Zr2NbVN4 (C2/m)

Zr2NbVN4 was derived from Hf2NbVN4 (C2/m; itself made from HfN by substitution) by replacing Hf by Zr.

The DFT code relaxed the cell in PBEsol, with the DFT code's soft PAW datasets, plane waves to 420 eV, Gaussian smearing of 0.1 eV. That geometry also served for the hybrid HSE06 and r2SCAN. A copy was also relaxed with the machine-learned potential MACE-MPA-0.

Computing times, on virtual CPUs of a shared Intel Xeon (Granite Rapids) server
Method | k-points | One run
PBEsol | 12×12×7 | 2.2 min on 4 CPUs
r2SCAN | 12×12×7 | 2.1 min on 4 CPUs
HSE06 | 7×7×4 | 3.4 min on 12 CPUs
MACE-MPA-0 | n/a | under 1 s on 1 CPU
One run is the wall time to compute the 8-atom cell from scratch, at fixed geometry with those k-points, plus any analysis of its bands, orbitals and charges, which differs between methods.

The density of states is a broadened average over interpolated bands, and can be 20% or more from the value at the Fermi level itself. The spins were started parallel, and another order may lie lower.

The crystal is monoclinic (C2/m). Its primitive cell in POSCAR format:
Zr2NbVN4
1.0
-1.5642 -0.8996 5.0299
1.5642 -0.8996 5.0299
0 5.4112 0
N V Nb Zr
4 1 1 2
Direct
0.883 0.883 0.1215
0.3801 0.3801 0.6333
0.117 0.117 0.8785
0.6199 0.6199 0.3667
0.5 0.5 0
0 0 0.5
0.7513 0.7513 0.7534
0.2487 0.2487 0.2466

Property | Method and value
Formation energy (eV/atom) | PBEsol gives −1.513, MACE-MPA-0 gives −1.322
Spin moment per atom (μB) | PBEsol gives 0.04, HSE06 gives 0.14, r2SCAN gives 0.15
Volume per atom (Å³) | PBEsol gives 10.64, MACE-MPA-0 gives 11.06
Bulk modulus (GPa) | MACE-MPA-0 gives 235
Density of states at E_F (states/eV per atom) | PBEsol gives 0.42, r2SCAN gives 0.30

It has no band gap in PBEsol, and the states at the Fermi level are mainly V d and Zr d.

At 0 K, MACE-MPA-0 finds it unstable, with imaginary vibration at the zone centre (down to 47i cm⁻¹).